Relaxed structures: Co3Cu4

Biaxial strain was applied to Co3Cu4 in the (0001) plane. Positive strain is tensile. Indices refer to the conventional cell of the ordered crystal (R-3m). On the cubic axes of the simpler crystal in which Co and Cu aren't told apart, (0001) is of the type {111}. The atoms and the rest of the lattice relaxed, so that the only stress is the imposed one.

Co3Cu4 (R-3m), +1% biaxial strain in the (0001) plane, spin-polarized, relaxed in PBEsol (VASP):
{"group": "R-3m", "cell": {"a": 2.492, "c": 43.27}, "sites": [["Co", "3b", 0, 0, 0.5], ["Co", "6c", 0, 0, 0.0716], ["Cu", "6c", 0, 0, 0.2142], ["Cu", "6c", 0, 0, 0.3574]]}

Co3Cu4 (R-3m), +2% biaxial strain in the (0001) plane, spin-polarized, relaxed in PBEsol (VASP):
{"group": "R-3m", "cell": {"a": 2.517, "c": 42.998}, "sites": [["Co", "3b", 0, 0, 0.5], ["Co", "6c", 0, 0, 0.0715], ["Cu", "6c", 0, 0, 0.2142], ["Cu", "6c", 0, 0, 0.3574]]}

Co3Cu4 (R-3m), +3% biaxial strain in the (0001) plane, spin-polarized, relaxed in PBEsol (VASP):
{"group": "R-3m", "cell": {"a": 2.541, "c": 42.718}, "sites": [["Co", "3b", 0, 0, 0.5], ["Co", "6c", 0, 0, 0.0715], ["Cu", "6c", 0, 0, 0.2142], ["Cu", "6c", 0, 0, 0.3574]]}

Co3Cu4 (R-3m), +3% biaxial strain in the (0001) plane, other dimensions held, spin-polarized, relaxed in PBEsol (VASP):
{"group": "R-3m", "cell": {"a": 2.541, "c": 43.535}, "sites": [["Co", "3b", 0, 0, 0.5], ["Co", "6c", 0, 0, 0.0716], ["Cu", "6c", 0, 0, 0.2142], ["Cu", "6c", 0, 0, 0.3575]]}
